Relaxed structures: WSTe

One point defect at a time was put into WSTe: Te vacancy (site 3 of 4); W vacancy (site 1 of 4); Te interstitial. The perfect cell has 36 atoms. Its lattice was held, and the atoms relaxed.

WSTe (P3m1), relaxed in PBE+D3(BJ) (VASP):
{"group": "P3m1", "cell": {"a": 3.32, "c": 25.894}, "sites": [["S", "1b", "1/3", "2/3", 0.6891], ["S", "1c", "2/3", "1/3", 0.3218], ["S", "1c", "2/3", "1/3", 0.4389], ["S", "1c", "2/3", "1/3", 0.8003], ["Te", "1b", "1/3", "2/3", 0.0568], ["Te", "1b", "1/3", "2/3", 0.2038], ["Te", "1b", "1/3", "2/3", 0.5575], ["Te", "1c", "2/3", "1/3", 0.9319], ["W", "1b", "1/3", "2/3", 0.3804], ["W", "1b", "1/3", "2/3", 0.8576], ["W", "1c", "2/3", "1/3", 0.1303], ["W", "1c", "2/3", "1/3", 0.6318]]}

A neutral Te vacancy (site 3 of 4) in WSTe (P3m1), 36-atom cell, relaxed in PBE+D3(BJ) (VASP):
{"group": "P31m", "cell": {"a": 5.75, "c": 25.894}, "sites": [["S", "1a", 0, 0, 0.3089], ["S", "2b", "1/3", "2/3", 0.3125], ["S", "3c", 0, 0.3328, 0.5611], ["S", "3c", 0, 0.3334, 0.6782], ["S", "3c", 0, 0.3334, 0.1996], ["Te", "1a", 0, 0, 0.7961], ["Te", "1a", 0, 0, 0.9431], ["Te", "2b", "1/3", "2/3", 0.4423], ["Te", "2b", "1/3", "2/3", 0.7961], ["Te", "2b", "1/3", "2/3", 0.9431], ["Te", "3c", 0, 0.3333, 0.0679], ["W", "1a", 0, 0, 0.1423], ["W", "1a", 0, 0, 0.6197], ["W", "2b", "1/3", "2/3", 0.1423], ["W", "2b", "1/3", "2/3", 0.6196], ["W", "3c", 0, 0.3165, 0.3686], ["W", "3c", 0, 0.3333, 0.8697]]}

A neutral W vacancy (site 1 of 4) in WSTe (P3m1), 36-atom cell, relaxed in PBE+D3(BJ) (VASP):
{"group": "P31m", "cell": {"a": 5.75, "c": 25.894}, "sites": [["S", "1a", 0, 0, 0.2013], ["S", "1a", 0, 0, 0.5594], ["S", "1a", 0, 0, 0.6763], ["S", "2b", "1/3", "2/3", 0.2015], ["S", "2b", "1/3", "2/3", 0.5593], ["S", "2b", "1/3", "2/3", 0.6766], ["S", "3c", 0, 0.6667, 0.3108], ["Te", "1a", 0, 0, 0.0703], ["Te", "2b", "1/3", "2/3", 0.0697], ["Te", "3c", 0, 0.6667, 0.4422], ["Te", "3c", 0, 0.6856, 0.797], ["Te", "3c", 0, 0.6856, 0.9427], ["W", "1a", 0, 0, 0.3679], ["W", "2b", "1/3", "2/3", 0.3679], ["W", "2b", "1/3", "2/3", 0.87], ["W", "3c", 0, 0.666, 0.1445], ["W", "3c", 0, 0.6661, 0.6178]]}

A neutral Te interstitial in WSTe (P3m1), 36-atom cell, relaxed in PBE+D3(BJ) (VASP):
37
Lattice="4.9794 2.8749 0 4.9794 -2.8749 0 0 0 -25.8945" pbc="T T T"
Te 4.538 0.704 -25.875
Te 1.218 0.704 -24.021
Te 7.857 0.704 -24.021
Te 4.538 0.704 -23.249
W 4.538 -1.584 -21.933
W 7.536 -1.027 -21.933
W 6.519 1.848 -21.933
Te 4.538 0.704 -20.304
Te 6.197 -2.171 -19.914
Te 7.857 0.704 -19.914
S 4.537 -1.2 -17.267
S 2.888 1.655 -17.267
S 6.185 1.655 -17.267
W 6.196 -2.172 -15.775
W 4.537 0.703 -15.765
W 7.856 0.703 -15.775
S 4.537 -1.216 -14.277
S 7.854 -1.212 -14.277
S 6.199 1.663 -14.277
Te 6.199 -2.17 -11.551
Te 4.539 0.705 -11.552
Te 7.859 0.705 -11.551
W 4.539 -1.211 -9.644
W 2.88 1.663 -9.644
W 6.198 1.663 -9.644
S 6.199 -2.17 -8.192
S 4.539 0.705 -8.191
S 7.859 0.705 -8.192
S 2.871 -0.258 -5.861
S 6.209 -0.258 -5.862
S 9.519 -0.243 -5.862
W 4.54 -1.195 -4.413
W 2.895 1.655 -4.413
W 6.185 1.655 -4.413
Te 2.841 -0.276 -2.497
Te 6.24 -0.276 -2.497
Te 9.519 -0.207 -2.497
